Relaxed structures: Hf3Ti2MoN6

The amount of Cl in Hf3Ti2MoN6 was varied, by putting it in place of one N atom (next to 1 Hf, 2 Mo and 3 Ti) in cells of 24 and 12 atoms. In each cell the atoms and the lattice relaxed.

Cl substituting for N (next to 1 Hf, 2 Mo and 3 Ti) in Hf3Ti2MoN6 (Pm), 8.33% Cl, relaxed in r2SCAN (VASP):
24
Lattice="0 -6.2901 0 5.4997 -3.1451 0.0104 0.0144 3.1451 7.7688" pbc="T T T"
Ti 2.602 -1.573 0.073
Cl 0.991 -4.718 1.225
N 3.588 -6.274 1.259
N 3.588 -3.161 1.259
N 0.965 -1.573 1.339
Hf 4.604 -4.718 2.473
Hf 4.358 -1.573 2.641
Ti 1.956 -2.929 2.752
Ti 1.956 -0.216 2.752
N 2.737 -4.718 3.859
N 0.017 -3.14 3.867
N 0.017 -0.005 3.867
N 2.757 -1.573 4.071
Hf 3.651 -6.257 5.153
Hf 0.932 -4.718 5.172
Hf 3.651 -3.178 5.153
Hf 0.95 -1.573 5.274
N 4.573 -1.573 6.309
N 4.56 -4.718 6.52
N 1.886 -3.17 6.512
N 1.886 0.025 6.512
Mo 5.426 -2.914 7.692
Ti 3.106 -1.573 7.695
Mo 5.426 -0.231 7.692

Cl substituting for N (next to 1 Hf, 2 Mo and 3 Ti) in Hf3Ti2MoN6 (Pm), 8.33% Cl, relaxed in PBEsol (VASP):
24
Lattice="0 -6.2472 0 5.4586 -3.1236 0.0103 0.0142 3.1236 7.6956" pbc="T T T"
Ti 2.601 -1.562 0.078
N 3.558 -6.232 1.24
Cl 0.999 -4.685 1.19
N 3.558 -3.139 1.24
N 0.955 -1.562 1.317
Hf 4.565 -4.685 2.468
Hf 4.361 -1.562 2.605
Ti 1.929 -2.933 2.727
Ti 1.929 -0.19 2.727
N 2.706 -4.685 3.799
N 0.024 -3.121 3.821
N 0.024 -0.002 3.821
N 2.739 -1.562 3.99
Hf 3.624 -6.208 5.113
Hf 0.931 -4.685 5.12
Hf 3.624 -3.163 5.113
Hf 0.94 -1.562 5.223
N 4.542 -1.562 6.268
N 4.536 -4.685 6.501
N 1.862 -3.139 6.478
N 1.862 0.016 6.478
Mo 5.379 -2.906 7.617
Ti 3.062 -1.562 7.613
Mo 5.379 -0.217 7.617

Cl substituting for N (next to 1 Hf, 2 Mo and 3 Ti) in Hf3Ti2MoN6 (Pm), 16.7% Cl, relaxed in r2SCAN (VASP):
12
Lattice="0 -3.1586 0 -5.5617 0 -0.0418 -0.0584 0 -8.0807" pbc="T T T"
Cl -4.577 -1.579 -6.799
N -1.879 0 -6.717
Hf -1.167 -1.579 -5.28
Ti -3.553 0 -5.12
N -5.572 0 -4.08
N -2.841 -1.579 -3.929
Hf -4.642 -1.579 -2.722
Hf -1.954 0 -2.73
N -0.972 -1.579 -1.545
N -3.764 0 -1.396
Mo -0.362 0 -0.283
Ti -2.379 -1.579 -0.053

Cl substituting for N (next to 1 Hf, 2 Mo and 3 Ti) in Hf3Ti2MoN6 (Pm), 16.7% Cl, relaxed in PBEsol (VASP):
12
Lattice="0 -3.1272 0 -5.5353 0 -0.0575 -0.0818 0 -7.9605" pbc="T T T"
Cl -4.573 -1.564 -6.717
N -1.919 0 -6.659
Hf -1.159 -1.564 -5.233
Ti -3.565 0 -5.06
N -5.555 0 -4.054
N -2.838 -1.564 -3.899
Hf -4.64 -1.564 -2.682
Hf -1.949 0 -2.683
N -0.98 -1.564 -1.495
N -3.73 0 -1.312
Mo -0.305 0 -0.291
Ti -2.408 -1.564 -0.064
